Relaxed structures: ScCoTe

In ScCoTe, a fraction x of the Sc atoms was replaced by La. Every composition used one cell of 12 atoms with 4 of these sites, and the atoms and the lattice relaxed.

LaScCo2Te2 (P-4m2), relaxed in PBE (VASP):
{"group": "P-4m2", "cell": {"a": 4.477, "c": 6.339}, "sites": [["Co", "2g", 0, 0.5, 0.7301], ["La", "1a", 0, 0, 0], ["Sc", "1c", 0.5, 0.5, 0.5], ["Te", "1b", 0.5, 0.5, 0], ["Te", "1d", 0, 0, 0.5]]}

LaCoTe (F-43m), relaxed in PBE (VASP):
{"group": "F-43m", "cell": {"a": 6.548}, "sites": [["Co", "4c", 0.25, 0.25, 0.25], ["La", "4a", 0, 0, 0], ["Te", "4b", 0, 0, 0.5]]}
